Crystal record: Tl2Ga2Se2TeS (Fmm2)

This crystal was modelled from InGaSeTe (Ima2; itself made from InGaSe2 by substitution) by rearranging the Se and Te atoms into a pattern of space group Fmmm, then replacing In by Tl, then replacing 50% of the Te by S in an ordered pattern.

How was it computed?
Structure relaxed by PBEsol in the program VASP. Also run on that structure: G0W0@PBEsol (VASP). Relaxed separately: the machine-learned potential PET-OMAD-S.

Computing times, on virtual CPUs of a shared server
Method | k-points | One run
PBEsol (VASP) | 5×5×5 | not given
r2SCAN (GPAW) | 5×5×5 | 9.7 min on 4 CPUs
HSEsol (VASP) | 3×3×3 | not given
G0W0@PBEsol (VASP) | 2×2×2 | not given
PET-OMAD-S | n/a | under 1 s on 1 CPU
One run is the wall time to compute the 8-atom cell from scratch, at fixed geometry with those k-points, plus any analysis of its bands, orbitals and charges, which differs between methods.

A machine-learned potential finds that this structure, once disturbed, distorts and gains at least 6 meV per atom. The G0W0@PBEsol gap is rough, as its k-mesh is coarse. Spin-orbit coupling is left out of the properties listed below, though the crystal holds Te and Tl. The formation energy's elemental references include the S8 molecule.

Where are the atoms?
{"space_group": "Fmm2 (No. 42)", "abc_angstrom": [6.401, 11.446, 11.325], "angles": [90, 90, 90], "sites": [["Ga", "8d", 0.2513, 0, 0.015], ["Se", "8c", 0, 0.3378, 0.0124], ["S", "4a", 0, 0, 0.1612], ["Tl", "8b", 0.25, 0.25, 0.2588], ["Te", "4a", 0, 0, 0.8304]]}

What does the calculation predict?
Band gap (eV): PBEsol gives 0.21, G0W0@PBEsol gives 0.80
Formation energy (eV/atom): PBEsol gives −0.483, PET-OMAD-S gives −0.485
Volume per atom (Å³): PBEsol gives 25.93, PET-OMAD-S gives 26.03

The PBEsol gap is so narrow that the bands may be crossed or inverted. Local-orbital PBE in the program CP2K disagrees on the volume per atom, giving 28.57 Å³.

What is known of its stability?
At 0 K, PBEsol finds a vibration that is very soft or unstable.